Relaxed structures from a DFT study of Sb on Si's site in Si3N4 (P63/m); Sb relaxed off the site, like an interstitial beside a vacancy

They can include metastable forms, forms that only their symmetry keeps from distorting, and reference structures, such as a clean host or a free molecule. Many lattices were held, and may come from another functional.

A supercell with the defect (48 N, 1 Sb and 35 Si atoms, charge -1), relaxed in r2SCAN:
84
Lattice="3.8027 -6.5864 5.8111 -7.6053 0 5.8111 -3.8027 -6.5864 -5.8111" pbc="T T T"
N -2.794 -8.765 -2.178
N -2.379 -4.593 -2.208
N -6.307 -6.421 -2.142
N -1.085 -11.177 -0.797
Si -3.602 -9.244 -0.715
N -5.193 -8.547 -0.728
N -8.988 -6.781 -0.722
N -1.458 -6.784 -0.731
Si -6.173 -5.443 -0.72
Si -1.588 -5.074 -0.734
N -4.757 -4.464 -0.738
N -1.377 -1.941 -0.727
Sb -0.131 -12.205 0.722
N -7.601 -8.785 0.725
N -2.818 -8.741 0.724
N 0.005 -8.707 0.736
Si -6.015 -8.105 0.736
Si -1.333 -7.788 0.727
Si -8.966 -7.739 0.735
N -6.182 -6.381 0.738
N -2.398 -4.584 0.721
Si -3.991 -3.927 0.71
N -3.82 -2.206 0.725
Si -2.243 -1.533 0.72
Si -2.556 -12.028 2.238
Si -5.445 -11.648 2.19
N -3.869 -10.952 2.187
Si -3.603 -9.237 2.17
N -5.197 -8.554 2.19
N -8.985 -6.788 2.194
N -1.467 -6.785 2.178
Si -6.17 -5.441 2.193
Si 1.385 -5.443 2.16
Si -1.592 -5.079 2.175
Si -9.066 -5.035 2.195
N -7.504 -4.364 2.217
N -4.778 -4.431 2.168
N -0.002 -4.392 2.178
Si 0.211 -2.682 2.179
Si -7.383 -2.641 2.185
N -1.375 -1.944 2.172
N -1.069 -11.187 2.257
Si -0.196 -10.54 3.574
N -7.619 -8.801 3.642
N -2.78 -8.76 3.618
N -0.02 -8.823 3.642
Si 1.563 -8.137 3.601
Si -1.375 -7.747 3.606
N -6.185 -6.389 3.64
N 1.278 -6.428 3.589
N -2.435 -4.604 3.627
Si -4.013 -3.912 3.627
N -3.815 -2.205 3.613
N -6.585 -2.147 3.648
Si -2.231 -1.533 3.637
Si -5.177 -1.146 3.638
N -6.22 -11.205 3.67
Si -7.828 -10.52 3.695
Si -6.025 -8.123 3.659
Si -8.987 -7.747 3.655
Si 1.24 -5.452 5.018
Si -5.27 -11.616 5.079
N -3.705 -10.952 5.056
Si -3.58 -9.23 5.078
N -5.159 -8.556 5.085
N -1.419 -6.792 5.075
Si -6.212 -5.433 5.092
Si -1.638 -5.071 5.083
N -7.601 -4.388 5.084
N -4.826 -4.388 5.074
N -0.068 -4.368 5.075
Si -7.396 -2.673 5.089
N -5.992 -11.142 6.543
N -2.775 -8.747 6.538
Si -6.08 -8.138 6.537
Si -1.383 -7.733 6.532
N -6.113 -6.356 6.527
N 1.266 -6.379 6.538
N -2.467 -4.633 6.541
N -6.563 -2.196 6.542
Si -4.04 -3.912 6.551
N -5.155 -8.544 7.993
N -1.416 -6.785 7.992
N -4.818 -4.411 8.016

A supercell with the defect (120 N, 1 Sb and 89 Si atoms, charge -1), relaxed in r2SCAN:
210
Lattice="0 -13.1728 0 -11.408 -6.5864 0 0 0 -14.5277" pbc="T T T"
N -9.79 -17.725 -13.801
N -3.813 -15.373 -13.801
N -11.399 -15.298 -13.801
N -6.574 -15.334 -13.801
Si -9.88 -14.725 -13.801
Si -5.185 -14.319 -13.801
N -2.534 -12.959 -13.801
N -9.913 -12.939 -13.801
Sb -0.13 -12.195 -13.801
N -6.275 -11.22 -13.801
Si -7.843 -10.488 -13.801
N -10.363 -8.778 -13.801
N -7.598 -8.777 -13.801
N -2.815 -8.743 -13.801
Si -6.01 -8.099 -13.801
Si -1.328 -7.793 -13.801
Si -8.964 -7.734 -13.801
N -6.177 -6.375 -13.801
N -2.395 -4.589 -13.801
Si -3.982 -3.92 -13.801
Si -2.238 -1.524 -13.801
Si -10.017 -12.023 -12.357
Si -11.194 -9.265 -12.352
Si -3.6 -9.242 -12.359
N -1.371 -1.937 -12.352
Si -9.07 -18.199 -12.335
Si -7.382 -15.812 -12.344
N -8.958 -15.134 -12.345
N -5.218 -13.374 -12.343
Si -2.557 -12.027 -12.287
Si -5.446 -11.653 -12.344
N -1.074 -11.179 -12.268
N -11.406 -10.976 -12.342
N -8.636 -10.966 -12.334
N -3.874 -10.953 -12.335
N -5.191 -8.549 -12.344
N -8.98 -6.78 -12.34
N -1.455 -6.79 -12.341
Si -6.168 -5.433 -12.344
Si -1.586 -5.082 -12.346
N -7.505 -4.363 -12.309
N -4.768 -4.435 -12.35
N -9.999 -17.784 -10.917
N -6.578 -15.334 -10.882
Si -9.826 -14.71 -10.917
Si -5.178 -14.325 -10.887
N -10.004 -12.974 -10.898
N -2.519 -13.006 -10.855
N -6.257 -11.211 -10.881
Si -7.83 -10.488 -10.885
Si -0.209 -10.528 -10.946
N -7.608 -8.776 -10.878
N -2.787 -8.777 -10.897
N -0.01 -8.807 -10.887
N -10.395 -8.75 -10.897
Si -6.015 -8.106 -10.891
Si -1.38 -7.753 -10.913
Si -8.986 -7.736 -10.891
N -6.179 -6.382 -10.89
N -2.41 -4.6 -10.886
Si -3.998 -3.924 -10.89
N -3.811 -2.212 -10.897
Si -2.229 -1.531 -10.887
N -1.005 -11.026 -9.451
Si -9.198 -18.234 -9.447
Si -7.4 -15.842 -9.444
N -8.986 -15.145 -9.446
N -5.221 -13.378 -9.433
Si -10.03 -12.028 -9.448
Si -2.426 -12.024 -9.433
Si -5.4 -11.655 -9.438
N -11.406 -10.979 -9.437
N -8.636 -10.993 -9.435
N -3.808 -10.98 -9.433
Si -11.199 -9.263 -9.444
Si -3.593 -9.265 -9.446
N -5.18 -8.562 -9.44
N -9.016 -6.789 -9.438
N -1.412 -6.801 -9.445
Si -6.223 -5.43 -9.441
Si -1.586 -5.077 -9.443
N -7.603 -4.39 -9.435
N -4.815 -4.419 -9.441
N -1.374 -1.967 -9.441
N -10.032 -17.789 -7.99
N -6.59 -15.351 -7.987
Si -9.821 -14.7 -7.995
Si -5.189 -14.331 -7.988
N -10.001 -12.973 -7.99
N -2.397 -12.971 -7.981
N -6.237 -11.204 -7.986
Si -7.822 -10.5 -7.988
Si -0.213 -10.507 -8
N -10.393 -8.76 -7.99
N -7.609 -8.783 -7.986
N -2.787 -8.767 -7.99
N -0.004 -8.789 -7.987
Si -6.015 -8.109 -7.989
Si -8.99 -7.741 -7.989
Si -1.382 -7.748 -7.994
N -6.196 -6.383 -7.989
N -2.425 -4.621 -7.989
Si -4.009 -3.917 -7.99
N -3.805 -2.199 -7.99
Si -2.213 -1.52 -7.988
Si -9.199 -18.239 -6.537
Si -7.401 -15.849 -6.537
N -8.985 -15.146 -6.537
N -5.217 -13.381 -6.537
Si -10.029 -12.025 -6.537
Si -2.419 -12.017 -6.537
Si -5.397 -11.656 -6.537
N -8.63 -10.999 -6.537
N -3.805 -10.981 -6.537
N -1.016 -11.002 -6.537
Si -11.2 -9.265 -6.537
Si -3.593 -9.264 -6.537
N -5.179 -8.559 -6.537
N -9.018 -6.792 -6.537
N -1.411 -6.799 -6.537
Si -6.225 -5.433 -6.537
Si -1.591 -5.075 -6.537
N -7.605 -4.394 -6.538
N -4.819 -4.416 -6.537
N -0.001 -4.395 -6.537
N -1.377 -1.976 -6.537
N -10.032 -17.789 -5.084
N -6.59 -15.351 -5.087
Si -9.821 -14.7 -5.079
Si -5.19 -14.331 -5.086
N -10.001 -12.973 -5.085
N -2.397 -12.971 -5.094
N -6.237 -11.204 -5.088
Si -7.822 -10.5 -5.086
Si -0.213 -10.507 -5.074
N -10.393 -8.76 -5.085
N -7.609 -8.783 -5.088
N -2.787 -8.767 -5.084
N -0.004 -8.789 -5.086
Si -6.015 -8.109 -5.085
Si -8.99 -7.741 -5.085
Si -1.382 -7.748 -5.08
N -6.196 -6.383 -5.085
N -2.425 -4.621 -5.085
Si -4.009 -3.917 -5.085
N -3.805 -2.199 -5.084
Si -2.213 -1.52 -5.086
Si -9.198 -18.234 -3.628
Si -7.4 -15.842 -3.63
N -8.986 -15.145 -3.629
N -5.221 -13.378 -3.642
Si -10.03 -12.028 -3.627
Si -2.426 -12.024 -3.641
Si -5.4 -11.655 -3.637
N -11.406 -10.979 -3.637
N -8.636 -10.993 -3.639
N -3.808 -10.98 -3.642
N -1.005 -11.026 -3.623
Si -11.199 -9.263 -3.63
Si -3.593 -9.265 -3.629
N -5.18 -8.562 -3.635
N -9.016 -6.789 -3.636
N -1.412 -6.801 -3.629
Si -6.223 -5.43 -3.634
Si -1.586 -5.077 -3.632
N -7.603 -4.39 -3.639
N -4.815 -4.419 -3.634
N -1.374 -1.967 -3.633
N -9.999 -17.784 -2.158
N -6.578 -15.334 -2.192
Si -9.826 -14.71 -2.157
Si -5.178 -14.325 -2.188
N -10.004 -12.974 -2.177
N -2.519 -13.006 -2.219
N -6.256 -11.211 -2.193
Si -7.83 -10.488 -2.189
N -7.608 -8.776 -2.196
N -2.787 -8.777 -2.177
N -0.01 -8.807 -2.187
N -10.395 -8.75 -2.178
Si -6.015 -8.106 -2.184
Si -1.38 -7.753 -2.162
Si -8.986 -7.736 -2.183
N -6.179 -6.382 -2.184
N -2.409 -4.6 -2.188
Si -3.998 -3.924 -2.184
N -3.811 -2.212 -2.177
Si -2.229 -1.531 -2.187
Si -0.209 -10.528 -2.129
Si -2.558 -12.027 -0.787
N -1.074 -11.179 -0.806
N -7.505 -4.363 -0.766
Si -9.07 -18.199 -0.74
Si -7.382 -15.812 -0.731
N -8.958 -15.134 -0.729
N -5.218 -13.374 -0.732
Si -10.017 -12.023 -0.717
Si -5.446 -11.653 -0.73
N -11.406 -10.976 -0.732
N -8.636 -10.967 -0.74
N -3.874 -10.953 -0.74
Si -11.194 -9.265 -0.722
Si -3.6 -9.242 -0.715
N -5.191 -8.549 -0.731
N -8.98 -6.78 -0.734
N -1.456 -6.79 -0.734
Si -6.168 -5.433 -0.731
Si -1.586 -5.082 -0.729
N -4.768 -4.435 -0.725
N -1.371 -1.937 -0.723

A supercell with the defect (48 N, 1 Sb and 35 Si atoms, charge -1), relaxed in HSE06:
84
Lattice="3.7991 -6.5802 5.8041 -7.5982 0 5.8041 -3.7991 -6.5802 -5.8041" pbc="T T T"
N -2.79 -8.759 -2.174
N -2.377 -4.589 -2.205
N -6.304 -6.419 -2.139
N -1.08 -11.18 -0.794
Si -3.598 -9.237 -0.714
N -5.188 -8.543 -0.726
N -8.982 -6.775 -0.722
N -1.456 -6.777 -0.73
Si -6.171 -5.441 -0.719
Si -1.587 -5.069 -0.733
N -4.755 -4.463 -0.738
N -1.375 -1.941 -0.727
Sb -0.132 -12.19 0.721
N -7.597 -8.777 0.724
N -2.816 -8.732 0.724
N 0.004 -8.697 0.736
Si -6.011 -8.101 0.735
Si -1.332 -7.779 0.726
Si -8.961 -7.731 0.735
N -6.178 -6.379 0.737
N -2.397 -4.58 0.72
Si -3.99 -3.924 0.709
N -3.815 -2.205 0.724
Si -2.238 -1.535 0.719
Si -2.555 -12.024 2.234
Si -5.439 -11.636 2.186
N -3.863 -10.942 2.185
Si -3.6 -9.229 2.168
N -5.193 -8.549 2.187
N -8.979 -6.783 2.192
N -1.466 -6.778 2.176
Si -6.167 -5.439 2.19
Si 1.381 -5.441 2.158
Si -1.592 -5.073 2.173
Si -9.06 -5.032 2.192
N -7.499 -4.362 2.212
N -4.775 -4.43 2.165
N -0.002 -4.389 2.176
Si 0.212 -2.681 2.177
Si -7.374 -2.64 2.181
N -1.372 -1.943 2.171
N -1.063 -11.191 2.252
Si -0.198 -10.533 3.569
N -7.613 -8.796 3.639
N -2.776 -8.752 3.614
N -0.021 -8.818 3.637
Si 1.56 -8.134 3.596
Si -1.371 -7.739 3.601
N -6.181 -6.386 3.635
N 1.274 -6.427 3.584
N -2.434 -4.6 3.623
Si -4.012 -3.91 3.622
N -3.812 -2.205 3.609
N -6.577 -2.147 3.642
Si -2.23 -1.536 3.632
Si -5.171 -1.145 3.633
N -6.215 -11.195 3.665
Si -7.823 -10.513 3.691
Si -6.021 -8.12 3.655
Si -8.977 -7.741 3.651
Si 1.238 -5.453 5.013
Si -5.267 -11.606 5.072
N -3.704 -10.943 5.051
Si -3.575 -9.223 5.073
N -5.154 -8.551 5.079
N -1.416 -6.786 5.069
Si -6.209 -5.43 5.086
Si -1.636 -5.065 5.077
N -7.594 -4.385 5.077
N -4.823 -4.386 5.068
N -0.066 -4.366 5.07
Si -7.388 -2.672 5.082
N -5.995 -11.139 6.535
N -2.771 -8.739 6.53
Si -6.073 -8.132 6.529
Si -1.379 -7.726 6.524
N -6.108 -6.352 6.519
N 1.264 -6.378 6.53
N -2.466 -4.629 6.533
Si -4.04 -3.909 6.544
N -6.557 -2.196 6.534
N -5.15 -8.539 7.983
N -1.413 -6.778 7.981
N -4.816 -4.41 8.008

A supercell with the defect (48 N, 1 Sb and 35 Si atoms, charge -1), relaxed in PBEsol:
84
Lattice="3.8129 -6.6042 5.8211 -7.6259 0 5.8211 -3.8129 -6.6042 -5.8211" pbc="T T T"
N -2.79 -8.79 -2.18
N -2.389 -4.595 -2.21
N -6.339 -6.452 -2.144
N -1.092 -11.221 -0.794
Si -3.602 -9.272 -0.715
N -5.202 -8.58 -0.729
N -9.019 -6.787 -0.722
N -1.456 -6.795 -0.729
Si -6.199 -5.468 -0.721
Si -1.595 -5.078 -0.735
N -4.778 -4.484 -0.741
N -1.37 -1.949 -0.729
Sb -0.129 -12.268 0.722
N -7.626 -8.808 0.725
N -2.82 -8.758 0.726
N 0 -8.756 0.739
Si -6.029 -8.14 0.737
Si -1.328 -7.806 0.728
Si -8.987 -7.749 0.737
N -6.207 -6.411 0.739
N -2.409 -4.585 0.722
Si -4.014 -3.937 0.71
N -3.829 -2.213 0.727
Si -2.243 -1.55 0.721
Si -2.57 -12.074 2.241
Si -5.463 -11.666 2.193
N -3.878 -10.98 2.189
Si -3.603 -9.263 2.174
N -5.207 -8.587 2.194
N -9.015 -6.796 2.199
N -1.466 -6.796 2.179
Si -6.196 -5.467 2.196
Si 1.38 -5.47 2.164
Si -1.6 -5.083 2.179
Si -9.098 -5.036 2.197
N -7.525 -4.376 2.22
N -4.8 -4.45 2.17
N -0.002 -4.405 2.182
Si -7.391 -2.65 2.188
Si 0.224 -2.693 2.184
N -1.368 -1.952 2.177
N -1.074 -11.234 2.256
Si -0.208 -10.572 3.577
N -7.642 -8.827 3.647
N -2.775 -8.781 3.624
Si 1.57 -8.173 3.606
Si -1.366 -7.759 3.611
N 1.269 -6.46 3.593
N -6.209 -6.419 3.646
N -2.448 -4.608 3.632
Si -4.038 -3.923 3.632
N -3.827 -2.213 3.618
Si -2.235 -1.551 3.643
Si -5.183 -1.138 3.643
N -6.244 -11.225 3.676
Si -7.862 -10.55 3.705
N -0.02 -8.852 3.652
Si -6.04 -8.159 3.666
Si -9.005 -7.76 3.662
N -6.591 -2.152 3.653
Si 1.237 -5.48 5.027
Si -5.292 -11.633 5.088
N -3.715 -10.981 5.064
Si -3.577 -9.256 5.087
N -5.168 -8.59 5.095
N -1.416 -6.8 5.083
Si -6.239 -5.459 5.101
Si -1.646 -5.073 5.092
N -7.621 -4.4 5.093
N -4.852 -4.404 5.082
N -0.067 -4.38 5.086
Si -7.403 -2.683 5.096
N -2.771 -8.768 6.549
Si -6.097 -8.178 6.549
Si -1.377 -7.744 6.543
N -6.135 -6.388 6.538
N 1.267 -6.41 6.549
N -6.023 -11.155 6.555
N -2.482 -4.637 6.551
Si -4.067 -3.921 6.563
N -6.572 -2.2 6.554
N -5.162 -8.576 8.005
N -1.414 -6.791 8.005
N -4.843 -4.428 8.032
